Relaxed structures: MgSn4Se5

In MgSn4Se5, one Sn atom in 12 (site 2 of 2) was replaced by Ga, Ge or Bi. All runs used one cell of 30 atoms, in which the atoms and the lattice relaxed.

MgSn4Se5 (C2/m), relaxed in PBEsol:
{"group": "C2/m", "cell": {"a": 7.186, "b": 4.152, "c": 17.138, "beta": 98.06}, "sites": [["Mg", "2a", 0, 0, 0], ["Se", "2d", 0, 0.5, 0.5], ["Se", "4i", 0.0981, 0, 0.2941], ["Se", "4i", 0.1951, 0.5, 0.0853], ["Sn", "4i", 0.1026, 0.5, 0.8081], ["Sn", "4i", 0.2009, 0, 0.6028]]}

MgSn4Se5 (C2/m), relaxed in r2SCAN+rVV10:
{"group": "C2/m", "cell": {"a": 7.211, "b": 4.165, "c": 17.276, "beta": 98.01}, "sites": [["Mg", "2a", 0, 0, 0], ["Se", "2d", 0, 0.5, 0.5], ["Se", "4i", 0.0981, 0, 0.2941], ["Se", "4i", 0.195, 0.5, 0.085], ["Sn", "4i", 0.1027, 0.5, 0.8082], ["Sn", "4i", 0.2009, 0, 0.6027]]}

Ga substituting for Sn (site 2 of 2) in MgSn4Se5 (C2/m), 1 in 12, relaxed in r2SCAN (doubtful: a reported test of magnetic order or of stability may not show what is said of it):
30
Lattice="-6.2138 3.5878 0.0006 6.2135 3.5874 -0.0012 -2.0688 -1.1945 -17.4687" pbc="T T T"
Se -0.086 -0.05 -15.923
Se -1.985 3.537 -15.921
Se 2.071 3.688 -15.922
Sn -2.068 1.199 -14.257
Sn 0.004 4.785 -14.258
Ga 2.075 1.198 -14.105
Se -4.142 2.404 -12.263
Se 0.011 2.386 -12.264
Se 4.132 2.386 -12.261
Sn -2.059 3.583 -10.65
Sn 2.073 3.6 -10.651
Sn -0.009 -0.005 -10.65
Se -2.071 1.193 -8.656
Se -0.003 4.785 -8.657
Se 2.074 1.198 -8.648
Sn -4.142 2.396 -7.002
Sn 0.004 2.39 -7.003
Sn 4.14 2.39 -7.03
Se 0.016 0.009 -5.057
Se -2.073 3.573 -5.057
Se 2.057 3.594 -5.058
Sn -2.072 1.198 -3.383
Sn 2.07 1.195 -3.388
Sn 0.001 4.782 -3.383
Se -4.141 2.391 -1.438
Se 0 2.394 -1.439
Se 4.145 2.393 -1.323
Mg 0.024 0.014 -0.066
Mg -2.07 3.562 -0.064
Mg 2.05 3.601 -0.065

Ga substituting for Sn (site 2 of 2) in MgSn4Se5 (C2/m), 1 in 12, relaxed in PBEsol:
30
Lattice="-6.1691 3.5612 0.0013 6.1695 3.562 -0.0026 -2.0512 -1.1842 -17.0326" pbc="T T T"
Mg -2.04 -1.178 -17.001
Mg -4.106 2.364 -16.999
Mg -0.005 2.385 -17
Se -0.008 -0.005 -15.549
Se -2.044 3.556 -15.548
Se 2.058 3.575 -15.55
Sn -2.05 1.191 -13.801
Ga 2.064 1.192 -13.752
Sn 0.007 4.753 -13.802
Se -4.111 2.397 -12.028
Se 0.021 2.365 -12.029
Se 4.097 2.366 -12.029
Sn -0.012 -0.007 -10.337
Sn -2.035 3.554 -10.337
Sn 2.061 3.584 -10.338
Se -2.055 1.188 -8.511
Se 2.059 1.189 -8.51
Se 0.002 4.75 -8.512
Sn -4.11 2.384 -6.797
Sn 0.01 2.372 -6.798
Sn 4.109 2.372 -6.8
Se 0.003 0.002 -4.991
Se -2.055 3.56 -4.991
Se 2.056 3.564 -4.993
Sn -2.055 1.185 -3.26
Sn 2.06 1.189 -3.262
Sn -0.001 4.751 -3.261
Se -4.112 2.374 -1.435
Se 0 2.376 -1.436
Se 4.116 2.376 -1.407

Ga substituting for Sn (site 2 of 2) in MgSn4Se5 (C2/m), 1 in 12, relaxed in HSE06 (doubtful: a reported test of magnetic order or of stability may not show what is said of it):
30
Lattice="-6.203 3.5815 0.0003 6.2028 3.5812 -0.0007 -2.0663 -1.193 -17.5269" pbc="T T T"
Se -0.103 -0.059 -15.977
Se -1.963 3.521 -15.976
Se 2.068 3.702 -15.977
Sn -2.066 1.196 -14.323
Sn 0.002 4.776 -14.323
Ga 2.069 1.195 -14.178
Se -4.135 2.394 -12.29
Se 0.006 2.385 -12.29
Se 4.13 2.385 -12.287
Sn -0.008 -0.005 -10.689
Sn -2.058 3.576 -10.689
Sn 2.068 3.592 -10.69
Se -2.067 1.191 -8.671
Se 2.071 1.195 -8.659
Se -0.003 4.777 -8.672
Sn 4.133 2.386 -7.056
Sn -4.135 2.391 -7.024
Sn 0.003 2.386 -7.025
Se 0.018 0.01 -5.06
Se -2.07 3.564 -5.06
Se 2.051 3.588 -5.061
Sn -2.068 1.195 -3.394
Sn 2.066 1.193 -3.399
Sn 0.001 4.774 -3.395
Se -4.135 2.386 -1.443
Se -0.001 2.389 -1.443
Se 4.137 2.388 -1.309
Mg 0.03 0.017 -0.087
Mg -2.067 3.55 -0.085
Mg 2.041 3.598 -0.086

Ge substituting for Sn (site 2 of 2) in MgSn4Se5 (C2/m), 1 in 12, relaxed in r2SCAN (doubtful: a reported test of magnetic order or of stability may not show what is said of it):
30
Lattice="-6.2614 3.6173 0.0001 6.2595 3.6139 -0.0002 -2.0861 -1.2044 -17.2504" pbc="T T T"
Mg -4.18 2.446 -17.155
Mg 0.027 2.388 -17.155
Mg 4.152 2.397 -17.156
Se -0.07 -0.04 -15.816
Se -2.021 3.574 -15.837
Se 2.083 3.694 -15.837
Sn -2.089 1.209 -14.011
Sn 0.001 4.818 -14.011
Ge 2.081 1.202 -13.594
Se 0.114 2.338 -12.26
Se 4.053 2.34 -12.251
Se -4.179 2.547 -12.26
Sn 0.01 0.006 -10.376
Sn -2.096 3.625 -10.374
Sn 2.089 3.603 -10.374
Se 2.091 1.207 -8.774
Se -2.09 1.195 -8.641
Se -0.012 4.824 -8.641
Sn -4.17 2.379 -6.803
Sn -0.027 2.43 -6.803
Sn 4.211 2.431 -6.816
Se -0.007 -0.004 -5.119
Se -2.07 3.591 -5.118
Se 2.073 3.643 -5.118
Sn -2.081 1.226 -3.272
Sn 0.019 4.816 -3.272
Sn 2.08 1.201 -3.228
Se -4.176 2.431 -1.553
Se 0.015 2.399 -1.553
Se 4.155 2.399 -1.455

Ge substituting for Sn (site 2 of 2) in MgSn4Se5 (C2/m), 1 in 12, relaxed in PBEsol (doubtful: this method may have relaxed the cell to another structure than the given one):
30
Lattice="-6.2002 3.5815 -0.0005 6.1986 3.5788 0.0011 -2.0685 -1.1942 -16.898" pbc="T T T"
Mg -2.056 -1.187 -16.846
Mg -4.136 2.372 -16.847
Mg -0.015 2.392 -16.846
Se 0.059 0.034 -15.394
Se 2.064 3.507 -15.392
Se -2.131 3.615 -15.393
Sn -2.069 1.192 -13.669
Sn -0.004 4.772 -13.668
Ge 2.065 1.192 -13.619
Se 0.081 2.338 -12.002
Se 4.047 2.337 -12.003
Se -4.135 2.482 -12.002
Sn -0.008 -0.004 -10.235
Sn -2.063 3.576 -10.236
Sn 2.063 3.586 -10.236
Se -2.068 1.195 -8.467
Se 2.063 1.191 -8.518
Se 0 4.772 -8.466
Sn -4.135 2.379 -6.727
Sn -0.009 2.39 -6.727
Sn 4.138 2.389 -6.722
Se -0.004 -0.002 -4.97
Se -2.067 3.583 -4.969
Se 2.069 3.579 -4.969
Sn -2.067 1.186 -3.22
Sn 2.073 1.197 -3.22
Sn -0.008 4.777 -3.22
Se -4.133 2.387 -1.396
Se 0 2.387 -1.395
Se 4.133 2.386 -1.431

Ge substituting for Sn (site 2 of 2) in MgSn4Se5 (C2/m), 1 in 12, relaxed in HSE06 (doubtful: a reported test of magnetic order or of stability may not show what is said of it):
30
Lattice="-6.2589 3.6143 -0.0001 6.2583 3.6133 0.0001 -2.0863 -1.2045 -17.201" pbc="T T T"
Mg -4.179 2.433 -17.103
Mg 0.017 2.392 -17.103
Mg 4.162 2.403 -17.105
Se -0.052 -0.03 -15.76
Se -2.035 3.581 -15.784
Se 2.083 3.675 -15.784
Sn -2.087 1.208 -13.968
Sn 0.002 4.816 -13.968
Ge 2.081 1.201 -13.597
Se 0.117 2.335 -12.237
Se 4.05 2.338 -12.227
Se -4.178 2.548 -12.237
Sn 0.015 0.008 -10.354
Sn -2.099 3.627 -10.352
Sn 2.091 3.596 -10.352
Se 2.089 1.206 -8.752
Se -2.09 1.195 -8.618
Se -0.011 4.82 -8.618
Sn -4.168 2.373 -6.782
Sn -0.029 2.432 -6.782
Sn 4.214 2.433 -6.794
Se -0.013 -0.007 -5.099
Se -2.069 3.589 -5.099
Se 2.073 3.641 -5.098
Sn -2.079 1.22 -3.253
Sn 0.017 4.817 -3.253
Sn 2.084 1.203 -3.208
Se -4.178 2.429 -1.536
Se 0.014 2.395 -1.536
Se 4.15 2.396 -1.456

Bi substituting for Sn (site 2 of 2) in MgSn4Se5 (C2/m), 1 in 12, relaxed in r2SCAN (doubtful: a reported test of magnetic order or of stability may not show what is said of it):
30
Lattice="-6.2309 3.5759 0.0068 6.2496 3.6082 -0.0136 -2.055 -1.1864 -17.6035" pbc="T T T"
Mg -2.045 -1.18 -17.558
Mg -4.122 2.403 -17.558
Mg 0.038 2.413 -17.565
Se 0.073 0.042 -16.199
Se -2.072 3.629 -16.216
Se 2.125 3.575 -16.223
Sn -2.051 1.207 -14.198
Bi 2.111 1.219 -14.218
Sn 0.038 4.804 -14.205
Se 0.057 2.392 -12.553
Se 4.17 2.407 -12.571
Se -4.131 2.43 -12.546
Sn 0.021 0.012 -10.503
Sn -2.055 3.597 -10.503
Sn 2.106 3.606 -10.509
Se 2.093 1.209 -8.903
Se -2.067 1.206 -8.84
Se 0.03 4.791 -8.846
Sn -4.145 2.383 -6.888
Sn 0.01 2.403 -6.895
Sn 4.179 2.413 -6.894
Se -0.023 -0.013 -5.194
Se -2.058 3.587 -5.199
Se 2.096 3.609 -5.206
Sn -2.071 1.19 -3.318
Sn 2.09 1.207 -3.302
Sn 0.014 4.796 -3.324
Se 4.145 2.393 -1.594
Se -4.165 2.392 -1.525
Se 0.008 2.382 -1.532

Bi substituting for Sn (site 2 of 2) in MgSn4Se5 (C2/m), 1 in 12, relaxed in PBEsol:
30
Lattice="-6.189 3.5547 0.0064 6.2051 3.5825 -0.0127 -2.0415 -1.1787 -17.2189" pbc="T T T"
Se 0.058 0.034 -15.78
Se -2.055 3.597 -15.784
Se 2.103 3.559 -15.791
Sn -2.039 1.199 -13.915
Bi 2.093 1.208 -13.906
Sn 0.035 4.772 -13.922
Se -4.105 2.399 -12.198
Se 0.041 2.382 -12.204
Se 4.146 2.394 -12.213
Sn 0.022 0.013 -10.326
Sn -2.044 3.578 -10.327
Sn 2.092 3.578 -10.334
Se -2.051 1.194 -8.617
Se 2.081 1.201 -8.642
Se 0.025 4.764 -8.623
Sn -4.117 2.373 -6.802
Sn 0.013 2.385 -6.808
Sn 4.148 2.395 -6.815
Se -0.003 -0.002 -5.059
Se -2.052 3.57 -5.061
Se 2.082 3.575 -5.067
Sn -2.06 1.189 -3.292
Sn 2.068 1.194 -3.302
Sn 0.016 4.758 -3.298
Se -4.129 2.371 -1.451
Se 0.005 2.376 -1.457
Se 4.133 2.386 -1.508
Mg -2.056 3.578 -0.021
Mg 2.087 3.567 -0.028
Mg 6.191 3.574 -0.035

Bi substituting for Sn (site 2 of 2) in MgSn4Se5 (C2/m), 1 in 12, relaxed in r2SCAN+rVV10:
30
Lattice="-6.2021 3.5624 0.0067 6.218 3.59 -0.0134 -2.0448 -1.1806 -17.4389" pbc="T T T"
Mg -4.105 2.4 -17.43
Mg 0.042 2.398 -17.437
Mg 4.169 2.407 -17.445
Se 0.064 0.037 -16.016
Se -2.06 3.609 -16.026
Se 2.111 3.564 -16.032
Sn -2.043 1.201 -14.081
Bi 2.098 1.212 -14.086
Sn 0.035 4.783 -14.088
Se -4.112 2.414 -12.39
Se 0.05 2.384 -12.397
Se 4.15 2.396 -12.411
Sn 0.022 0.012 -10.435
Sn -2.048 3.583 -10.435
Sn 2.095 3.587 -10.442
Se 2.084 1.203 -8.789
Se -2.056 1.2 -8.739
Se 0.027 4.772 -8.746
Sn -4.126 2.376 -6.859
Sn 0.01 2.391 -6.866
Sn 4.158 2.401 -6.868
Se -0.012 -0.007 -5.132
Se -2.051 3.576 -5.135
Se 2.087 3.588 -5.142
Sn -2.063 1.189 -3.311
Sn 2.076 1.198 -3.308
Sn 0.014 4.771 -3.318
Se -4.14 2.38 -1.484
Se 0.007 2.377 -1.49
Se 4.135 2.387 -1.546

Bi substituting for Sn (site 2 of 2) in MgSn4Se5 (C2/m), 1 in 12, relaxed in HSE06 (doubtful: a reported test of magnetic order or of stability may not show what is said of it):
30
Lattice="-6.236 3.5771 0.007 6.2561 3.612 -0.0139 -2.0563 -1.1872 -17.5156" pbc="T T T"
Mg -2.048 -1.183 -17.475
Mg -4.125 2.406 -17.475
Mg 0.041 2.414 -17.482
Se 0.075 0.043 -16.102
Se -2.075 3.631 -16.119
Se 2.128 3.576 -16.126
Sn 0.04 4.809 -14.152
Sn -2.051 1.208 -14.145
Bi 2.115 1.221 -14.14
Se -4.134 2.439 -12.485
Se 0.066 2.389 -12.492
Se 4.167 2.406 -12.507
Sn 0.024 0.014 -10.462
Sn -2.056 3.6 -10.461
Sn 2.11 3.609 -10.468
Se 2.097 1.21 -8.862
Se -2.068 1.206 -8.793
Se 0.031 4.795 -8.8
Sn -4.147 2.381 -6.861
Sn 0.009 2.407 -6.868
Sn 4.186 2.417 -6.867
Se -0.022 -0.013 -5.164
Se -2.059 3.588 -5.17
Se 2.098 3.612 -5.177
Sn -2.072 1.191 -3.3
Sn 2.092 1.208 -3.285
Sn 0.015 4.799 -3.307
Se 4.149 2.395 -1.576
Se -4.169 2.393 -1.508
Se 0.008 2.382 -1.515
